Trigonal Co4ZnSi3 from first principles

The starting structure is a calculated one, made by putting other elements into a structure from the Materials Project or the Crystallography Open Database and relaxing it with the learned potential PET-OMat.

We optimised the atoms and lattice with plane-wave r2SCAN in VASP, keeping the symmetry. For comparison we relaxed it with PBEsol (VASP) and the machine-learned potential SevenNet-l3i5.

Computing times, on virtual CPUs of a shared AMD EPYC server
Method | k-points | One run
r2SCAN (VASP) | 9×9×9 | not given
r2SCAN (GPAW) | 9×9×9 | 11 min on 8 CPUs
PBEsol (VASP) | 9×9×9 | not given
OFR2 (VASP) | 9×9×9 | not given
SevenNet-l3i5 | n/a | under 1 s on 1 CPU
PBEsol+DMFT (w2dynamics) | 10×10×10 | not given
One run is the wall time to compute the 8-atom cell from scratch, at fixed geometry with those k-points, plus any analysis of its bands, orbitals and charges, which differs between methods. DMFT's k-points and times are for primitive cells, which can have fewer atoms, and one run covers its bands and all the iterations of its loop.

r2SCAN tends to overstate a metal's moments. Bulk Co4ZnSi3 was computed with parallel spins. At its relaxed geometry under PBEsol, one antiparallel start ends within 15 meV per magnetic atom, so the true order is left open. That test may not hold for r2SCAN, which finds much larger moments. The k-mesh alone can make changes of about 3% in the density of states, so its trend here is hardly resolved.

Formation energy (eV/atom): r2SCAN gives −0.366, PBEsol gives −0.530, SevenNet-l3i5 gives −0.497
Spin moment per atom (μB): r2SCAN gives 0.27, PBEsol gives 0.20
Volume per atom (Å³): r2SCAN gives 10.98, PBEsol gives 10.89, SevenNet-l3i5 gives 11.24
Bulk modulus (GPa): SevenNet-l3i5 gives 201

It has no band gap in r2SCAN, and the states at the Fermi level are mainly Co d. Dynamical mean-field theory (PBEsol+DMFT in w2dynamics; U = 7.3 eV and J = 0.88 eV on Co d) describes the paramagnet at 600 K. Such results depend on U and J. The paramagnet is a Fermi liquid. It has a mass enhancement of 1.4 and no large unscreened d moment.

At 0 K, SevenNet-l3i5 finds no imaginary vibration in a supercell of 64 atoms.

The crystal is trigonal (R3). Its primitive cell in POSCAR format:
Co4ZnSi3
1.0
3.1144 -1.7981 2.6145
0 3.5962 2.6145
-3.1144 -1.7981 2.6145
Si Co Zn
3 4 1
Direct
0.0018 0.5109 0.191
0.191 0.0018 0.5109
0.5109 0.191 0.0018
0.9977 0.9977 0.9977
0.4764 0.7071 0.2063
0.2063 0.4764 0.7071
0.7071 0.2063 0.4764
0.6942 0.6942 0.6942